Relaxed structures: Ti3C2Si

The amount of N in Ti3C2Si was varied, by putting it in place of one C atom in cells of 36 and 12 atoms. In each cell the atoms and the lattice relaxed.

N substituting for C in Ti3C2Si (P63/mmc), 8.33% N, relaxed in r2SCAN (VASP):
{"group": "P31m", "cell": {"a": 5.304, "c": 17.684}, "sites": [["C", "1a", 0, 0, 0.9273], ["C", "2b", "1/3", "2/3", 0.5724], ["C", "2b", "1/3", "2/3", 0.9273], ["C", "3c", 0, 0.3329, 0.4283], ["C", "3c", 0, 0.3333, 0.0724], ["N", "1a", 0, 0, 0.5722], ["Si", "3c", 0, 0.6643, 0.7495], ["Si", "3c", 0, 0.6662, 0.2502], ["Ti", "1a", 0, 0, 0.1354], ["Ti", "1a", 0, 0, 0.3649], ["Ti", "2b", "1/3", "2/3", 0.1354], ["Ti", "2b", "1/3", "2/3", 0.3651], ["Ti", "3c", 0, 0.3307, 0.6351], ["Ti", "3c", 0, 0.3332, 0.8642], ["Ti", "3c", 0, 0.6665, 0.5003], ["Ti", "3c", 0, 0.6666, 0.9998]]}

N substituting for C in Ti3C2Si (P63/mmc), 8.33% N, relaxed in PBEsol (VASP):
{"group": "P31m", "cell": {"a": 5.257, "c": 17.593}, "sites": [["C", "1a", 0, 0, 0.9277], ["C", "2b", "1/3", "2/3", 0.5721], ["C", "2b", "1/3", "2/3", 0.9277], ["C", "3c", 0, 0.333, 0.4286], ["C", "3c", 0, 0.3333, 0.072], ["N", "1a", 0, 0, 0.5719], ["Si", "3c", 0, 0.6641, 0.7496], ["Si", "3c", 0, 0.6661, 0.2502], ["Ti", "1a", 0, 0, 0.1349], ["Ti", "1a", 0, 0, 0.3653], ["Ti", "2b", "1/3", "2/3", 0.1349], ["Ti", "2b", "1/3", "2/3", 0.3656], ["Ti", "3c", 0, 0.3304, 0.6346], ["Ti", "3c", 0, 0.3332, 0.8647], ["Ti", "3c", 0, 0.6666, 0.9998], ["Ti", "3c", 0, 0.6672, 0.5004]]}

N substituting for C in Ti3C2Si (P63/mmc), 25% N, relaxed in r2SCAN (VASP):
12
Lattice="3.0489 0 0 -1.5245 2.6404 0 0 0 17.6666" pbc="T T T"
Ti 0 0 0.011
C 0 1.76 1.293
Ti 1.524 0.88 2.417
Si 0 0 4.437
Ti 1.524 0.88 6.435
N 0 1.76 7.562
Ti 0 0 8.821
C 1.524 0.88 10.076
Ti 0 1.76 11.216
Si 0 0 13.241
Ti 0 1.76 15.269
C 1.524 0.88 16.391

N substituting for C in Ti3C2Si (P63/mmc), 25% N, relaxed in PBEsol (VASP):
12
Lattice="3.0217 0 0 -1.5109 2.6169 0 0 0 17.5777" pbc="T T T"
Ti 0 0 0.01
C 0 1.745 1.279
Ti 1.511 0.872 2.397
Si 0 0 4.411
Ti 1.511 0.872 6.419
N 0 1.745 7.527
Ti 0 0 8.769
C 1.511 0.872 10.025
Ti 0 1.745 11.149
Si 0 0 13.176
Ti 0 1.745 15.2
C 1.511 0.872 16.315
